Relaxed structures: LiNO3

One point defect at a time was put into LiNO3: Li vacancy; N-on-Li antisite; N vacancy. The perfect cell has 40 atoms. Its lattice was held, and the atoms relaxed.

A neutral Li vacancy in LiNO3 (R-3c), 40-atom cell, spin-polarized, relaxed in PBEsol (VASP):
{"group": "R-3", "cell": {"a": 9.377, "c": 14.89}, "sites": [["Li", "3b", 0, 0, 0.5], ["Li", "9d", 0, 0.5, 0.5], ["Li", "9e", 0, 0.5, 0], ["N", "6c", 0, 0, 0.2506], ["N", "18f", 0.0016, 0.5028, 0.2481], ["O", "18f", 0.0008, 0.1347, 0.7492], ["O", "18f", 0.001, 0.368, 0.2507], ["O", "18f", 0.03, 0.835, 0.5846], ["O", "18f", 0.0325, 0.2038, 0.0911]]}

A neutral N-on-Li antisite in LiNO3 (R-3c), 40-atom cell, spin-polarized, relaxed in PBEsol (VASP):
{"group": "R-3", "cell": {"a": 9.377, "c": 14.89}, "sites": [["Li", "3b", 0, 0, 0.5], ["Li", "9d", 0, 0.5, 0.5], ["Li", "9e", 0, 0.5, 0], ["N", "3a", 0, 0, 0], ["N", "6c", 0, 0, 0.2534], ["N", "18f", 0.0004, 0.5007, 0.2467], ["O", "18f", 0.0015, 0.1351, 0.7465], ["O", "18f", 0.0027, 0.6345, 0.7478], ["O", "18f", 0.0312, 0.2016, 0.0947], ["O", "18f", 0.0318, 0.834, 0.5824]]}

A neutral N vacancy in LiNO3 (R-3c), 40-atom cell, spin-polarized, relaxed in PBEsol (VASP):
39
Lattice="0 -4.9632 -5.4136 4.6883 -4.9632 2.7068 -4.6883 -4.9632 2.7068" pbc="T T T"
O 0.617 -6.199 -3.776
Li -4.687 -9.906 -2.686
O -1.269 -6.179 -2.673
N -0.006 -6.196 -2.681
Li 0.001 -9.958 -2.63
Li -0.029 -2.643 -2.581
O 1.738 -8.685 -2.399
O -2.99 -8.643 -2.395
O 0.631 -6.204 -1.594
Li -2.282 -12.375 -1.312
Li 2.299 -12.37 -1.303
N -2.346 -8.658 -1.312
O -1.09 -8.666 -1.321
N 2.366 -8.685 -1.312
O 3.628 -8.694 -1.308
Li -2.224 -4.799 -1.313
O 0.642 -11.192 -1.143
O -0.594 -3.721 -1.025
O -2.97 -8.664 -0.213
O 1.738 -8.675 -0.216
O -1.314 -11.141 -0.014
Li 0.014 -7.464 0.014
O 0.034 -11.166 0.063
N 0.04 -3.721 0.073
O 1.294 -3.706 0.06
O -1.744 -6.19 0.215
O 3.004 -6.227 0.273
O -0.599 -3.737 1.153
Li -2.281 -9.963 1.342
O -3.634 -6.215 1.306
N -2.371 -6.203 1.31
O 1.106 -6.207 1.355
N 2.366 -6.21 1.363
O -0.583 -8.726 1.629
O -1.743 -6.203 2.399
O 2.989 -6.202 2.458
N 0.034 -8.711 2.728
O 1.297 -8.705 2.737
O -0.602 -8.703 3.811
